Relaxed structures: VTiO4

Films of VTiO4 with (010) faces were cut to different thicknesses. Each has the bulk's composition, and bare surfaces. Indices refer to the conventional cell of the ordered crystal (Cmmm). On the tetragonal axes of the simpler crystal in which Ti and V aren't told apart, (010) is of the type {110}. The in-plane lattice was held at the bulk's, and all atoms relaxed.

The (010) surface of VTiO4 (Cmmm), 6.5 Å film, spin-polarized, relaxed in PBEsol (Quantum ESPRESSO):
12
Lattice="2.8746 0 0 0 6.4403 0 0 0 18.7831" pbc="T T F"
O 0 3.22 6.467
V 1.437 3.22 7.492
O 1.437 1.237 7.644
O 1.437 5.203 7.644
Ti 0 0 8.039
O 0 3.22 8.945
O 0 0 9.838
Ti 0 3.22 10.744
O 1.437 1.983 11.139
O 1.437 4.457 11.139
V 1.437 0 11.291
O 0 0 12.316

The (010) surface of VTiO4 (Cmmm), 9.8 Å film, spin-polarized, relaxed in PBEsol (Quantum ESPRESSO):
18
Lattice="2.8746 0 0 0 6.4403 0 0 0 22.0404" pbc="T T F"
O 0 3.22 6.585
O 1.437 1.235 7.584
V 1.437 3.22 7.639
O 1.437 5.205 7.584
Ti 0 0 7.907
O 0 3.22 9.021
O 0 0 9.718
V 1.437 0 11.02
O 1.437 1.917 11.02
Ti 0 3.22 11.02
O 1.437 4.523 11.02
O 0 0 12.323
O 0 3.22 13.019
Ti 0 0 14.133
V 1.437 3.22 14.402
O 1.437 1.235 14.457
O 1.437 5.205 14.457
O 0 3.22 15.456

The (010) surface of VTiO4 (Cmmm), 13.0 Å film, spin-polarized, relaxed in PBEsol (Quantum ESPRESSO):
24
Lattice="2.8746 0 0 0 6.4403 0 0 0 25.2976" pbc="T T F"
O 0 3.22 6.488
V 1.437 3.22 7.527
O 1.437 1.236 7.596
O 1.437 5.204 7.596
Ti 0 0 7.972
O 0 3.22 8.939
O 0 0 9.77
Ti 0 3.22 10.819
O 1.437 1.93 10.98
O 1.437 4.51 10.98
V 1.437 0 11.154
O 0 0 12.33
O 0 3.22 12.967
V 1.437 3.22 14.143
O 1.437 1.29 14.318
O 1.437 5.151 14.318
Ti 0 0 14.478
O 0 3.22 15.527
O 0 0 16.359
Ti 0 3.22 17.326
O 1.437 1.984 17.702
O 1.437 4.456 17.702
V 1.437 0 17.77
O 0 0 18.81
